Crystal record: Sc2GeS4 (C2/m)

Sc2GeS4 was modelled from Sc2GeTe4 (C2/m) by replacing Te by S.

How was it computed?
Our DFT code relaxed the cell in PBEsol, with our DFT code's soft PAW datasets, plane waves to 420 eV, Gaussian smearing of 0.02 eV. That geometry also served for the hybrid HSE06 (our DFT code). A copy was also relaxed with the machine-learned potential PET-MAD-S 1.6.

Computing times, on virtual CPUs of a shared AMD EPYC server
Method | k-points | One run
PBEsol (our DFT code) | 7×5×7 | 33 s on 1 CPU
r2SCAN (our DFT code) | 7×5×7 | 44 s on 1 CPU
mTASK (VASP) | 7×5×7 | not given
revPBE0 (VASP) | 4×3×4 | not given
HSE06 (our DFT code) | 4×3×4 | 44 s on 1 CPU
PET-MAD-S 1.6 | n/a | under 1 s on 1 CPU
One run is the wall time to compute the 7-atom cell from scratch, at fixed geometry with those k-points, plus any analysis of its bands, orbitals and charges, which differs between methods.

A machine-learned potential finds that this structure, once disturbed, distorts and gains at least 6 meV per atom. The formation energy's elemental references include the S8 molecule.

Where are the atoms?
data_Sc2GeS4
_symmetry_space_group_name_H-M 'C2/m'
_symmetry_Int_Tables_number 12
_cell_length_a 13.823
_cell_length_b 3.682
_cell_length_c 6.378
_cell_angle_alpha 90
_cell_angle_beta 115.71
_cell_angle_gamma 90
loop_
_atom_site_label
_atom_site_fract_x
_atom_site_fract_y
_atom_site_fract_z
Sc1 0.2687 0 0.2791
Ge1 0 0 0
S1 0.1296 0 0.4514
S2 0.3598 0 0.0082

What does the calculation predict?
Method | Band gap (eV) | Formation energy (eV/atom) | Volume per atom (Å³) | Bulk modulus (GPa)
PBEsol | 0.42 | −1.455 | 20.89 | 60
HSE06 | 1.03 | n/a | n/a | n/a
PET-MAD-S 1.6 | n/a | n/a | 21.55 | 57

In PBEsol the gap is indirect; the valence edge is mainly S p; the conduction edge is mainly Sc d. revPBE0 typically makes a semiconductor's gap 0.6 eV too wide. The hybrid revPBE0 in the program VASP disagrees on the band gap, giving 1.66 eV.

What is known of its stability?
At 0 K, PBEsol finds no imaginary vibration at the zone centre, though PET-MAD-S 1.6 finds it unstable, with imaginary vibration in a supercell of 28 atoms (down to 47i cm⁻¹).